Relaxed structures: Si5C

In Si5C, one Si atom in 45 (site 2 of 3) was replaced by P, Co or Ge. All runs used one cell of 54 atoms, in which the atoms and the lattice relaxed.

P substituting for Si (site 2 of 3) in Si5C (I-4m2), 1 in 45, relaxed in PBEsol:
{"group": "I-4m2", "cell": {"a": 10.7, "c": 15.353}, "sites": [["C", "2c", 0, 0.5, 0.25], ["C", "8h", 0.1663, 0.3337, 0.75], ["C", "8i", 0, 0.1662, 0.2497], ["P", "2a", 0, 0, 0], ["Si", "4e", 0, 0, 0.3135], ["Si", "4f", 0, 0.5, 0.5933], ["Si", "8g", 0.1663, 0.1663, 0.5], ["Si", "8i", 0, 0.1667, 0.5929], ["Si", "8i", 0, 0.1668, 0.9085], ["Si", "8i", 0, 0.333, 0.6866], ["Si", "8i", 0, 0.3333, 0.3128], ["Si", "8i", 0, 0.334, 0.0016], ["Si", "16j", 0.1654, 0.1673, 0.1866], ["Si", "16j", 0.1661, 0.3323, 0.4069]]}

P substituting for Si (site 2 of 3) in Si5C (I-4m2), 1 in 45, relaxed in r2SCAN:
{"group": "I-4m2", "cell": {"a": 10.734, "c": 15.383}, "sites": [["C", "2c", 0, 0.5, 0.25], ["C", "8h", 0.1663, 0.3337, 0.75], ["C", "8i", 0, 0.1664, 0.2497], ["P", "2a", 0, 0, 0], ["Si", "4e", 0, 0, 0.3146], ["Si", "4f", 0, 0.5, 0.593], ["Si", "8g", 0.1663, 0.1663, 0.5], ["Si", "8i", 0, 0.1667, 0.9087], ["Si", "8i", 0, 0.1667, 0.5925], ["Si", "8i", 0, 0.333, 0.6857], ["Si", "8i", 0, 0.3335, 0.3139], ["Si", "8i", 0, 0.3339, 0.0014], ["Si", "16j", 0.1652, 0.1674, 0.1857], ["Si", "16j", 0.1662, 0.3325, 0.4074]]}

Co substituting for Si (site 2 of 3) in Si5C (I-4m2), 1 in 45, relaxed in PBEsol:
54
Lattice="-0.0009 -10.5375 -0.0016 10.4019 0.0009 -0.0015 5.2003 5.2704 7.8541" pbc="T T T"
Co 8.218 -1.776 0.065
Si 1.754 -1.755 0.167
Si 3.825 -1.756 1.338
Si 10.049 -1.756 1.302
Si 3.464 -8.81 1.427
Si 10.337 -8.837 1.429
Si 3.463 -5.232 1.43
Si 10.34 -5.204 1.431
Si 6.942 -8.838 1.479
Si 6.937 -5.198 1.482
Si 7.112 -1.753 1.851
Si 10.354 -7.02 2.842
Si 3.457 -7.022 2.861
Si 6.94 -7.019 2.877
Si 3.525 -3.463 2.899
Si 10.363 -3.43 2.91
Si 10.361 -0.077 2.904
Si 3.526 -0.044 2.893
Si 6.883 -3.583 3.121
Si 6.887 0.08 3.114
C 12.092 -7.021 3.8
C 12.159 -3.443 3.835
C 12.156 -0.064 3.827
C 5.197 -7.02 3.875
C 8.662 -7.02 3.905
C 5.143 -3.542 4.046
C 8.675 -3.531 4.015
C 5.148 0.037 4.037
C 8.676 0.025 4.013
Si 12.157 -5.227 4.775
Si 12.148 1.717 4.765
Si 12.164 -1.751 4.868
Si 5.15 1.822 4.947
Si 5.142 -5.329 4.956
Si 8.675 -5.309 4.955
Si 8.669 -1.752 4.98
Si 5.146 -1.749 5.012
Si 8.673 1.804 4.954
Si 13.783 -5.586 6.396
Si 6.913 -5.356 6.438
Si 10.478 -5.269 6.355
Si 10.453 -1.753 6.415
Si 10.476 1.759 6.353
Si 6.913 1.852 6.437
Si 13.782 2.075 6.367
Si 6.921 -1.752 6.456
Si 13.8 -1.738 6.509
Si 11.007 3.512 7.701
Si 13.819 -3.701 7.785
Si 6.899 -3.557 7.841
Si 10.42 -3.537 7.832
Si 10.418 0.029 7.833
Si 6.9 0.053 7.842
Si 13.817 0.222 7.796

Co substituting for Si (site 2 of 3) in Si5C (I-4m2), 1 in 45, relaxed in r2SCAN (doubtful: this method may have relaxed the cell to another structure than the given one):
54
Lattice="0 -10.5825 0.0005 10.5572 0 -0.0177 5.2653 5.2908 7.824" pbc="T T T"
Si 1.729 -8.847 -0.001
Si 1.729 -5.258 -0.001
Si 5.511 -1.761 0.001
Co 8.576 -1.756 -0.007
Si 1.651 -1.761 0.076
Si 7.06 -8.864 1.445
Si 10.515 -8.861 1.423
Si 3.517 -8.841 1.414
Si 3.517 -5.265 1.414
Si 7.061 -5.243 1.444
Si 10.514 -5.246 1.422
Si 3.59 -1.761 1.373
Si 10.249 -1.761 1.361
Si 7.215 -1.762 1.625
Si 10.525 -7.053 2.844
Si 3.513 -7.053 2.85
Si 7.06 -7.053 2.854
Si 3.525 -3.503 2.892
Si 10.518 -3.478 2.905
Si 3.524 -0.02 2.893
Si 10.519 -0.046 2.906
Si 7.019 -3.544 2.999
Si 7.019 0.02 3
C 5.288 -7.053 3.845
C 12.289 -7.053 3.813
C 8.796 -7.053 3.903
C 5.243 -3.528 3.943
C 12.317 -3.492 3.863
C 5.242 0.005 3.945
C 12.318 -0.031 3.865
C 8.79 -3.546 3.98
C 8.79 0.023 3.981
Si 12.332 -5.284 4.828
Si 12.333 1.762 4.83
Si 5.251 -5.314 4.885
Si 5.241 -1.762 4.95
Si 12.324 -1.762 4.891
Si 5.249 1.791 4.887
Si 8.801 -5.32 4.957
Si 8.788 -1.762 4.966
Si 8.801 1.796 4.957
Si 14.065 -5.537 6.324
Si 14.065 2.016 6.33
Si 6.999 -5.335 6.388
Si 10.612 -5.308 6.364
Si 7.008 -1.762 6.413
Si 10.578 -1.762 6.395
Si 14.044 -1.764 6.432
Si 6.999 1.811 6.388
Si 10.611 1.785 6.364
Si 14.046 -3.685 7.765
Si 10.565 -3.547 7.814
Si 10.566 0.024 7.813
Si 14.047 0.158 7.763

Ge substituting for Si (site 2 of 3) in Si5C (I-4m2), 1 in 45, relaxed in PBEsol:
{"group": "I-4m2", "cell": {"a": 10.71, "c": 15.412}, "sites": [["C", "2c", 0, 0.5, 0.25], ["C", "8h", 0.1668, 0.3332, 0.75], ["C", "8i", 0, 0.1667, 0.25], ["Ge", "2a", 0, 0, 0], ["Si", "4e", 0, 0, 0.3135], ["Si", "4f", 0, 0.5, 0.5929], ["Si", "8g", 0.1666, 0.1666, 0.5], ["Si", "8i", 0, 0.1666, 0.5927], ["Si", "8i", 0, 0.1691, 0.9063], ["Si", "8i", 0, 0.3332, 0.6866], ["Si", "8i", 0, 0.3334, 0.3136], ["Si", "8i", 0, 0.334, 0.9999], ["Si", "16j", 0.1667, 0.3333, 0.0925], ["Si", "16j", 0.1668, 0.1669, 0.1866]]}

Ge substituting for Si (site 2 of 3) in Si5C (I-4m2), 1 in 45, relaxed in r2SCAN:
{"group": "I-4m2", "cell": {"a": 10.749, "c": 15.44}, "sites": [["C", "2c", 0, 0.5, 0.25], ["C", "8h", 0.1668, 0.3332, 0.75], ["C", "8i", 0, 0.1667, 0.25], ["Ge", "2a", 0, 0, 0], ["Si", "4e", 0, 0, 0.3147], ["Si", "4f", 0, 0.5, 0.5924], ["Si", "8g", 0.1666, 0.1666, 0.5], ["Si", "8i", 0, 0.1666, 0.5922], ["Si", "8i", 0, 0.1689, 0.9068], ["Si", "8i", 0, 0.3332, 0.6854], ["Si", "8i", 0, 0.3334, 0.3148], ["Si", "8i", 0, 0.3338, 0.9999], ["Si", "16j", 0.1666, 0.3333, 0.0921], ["Si", "16j", 0.1668, 0.1669, 0.1855]]}
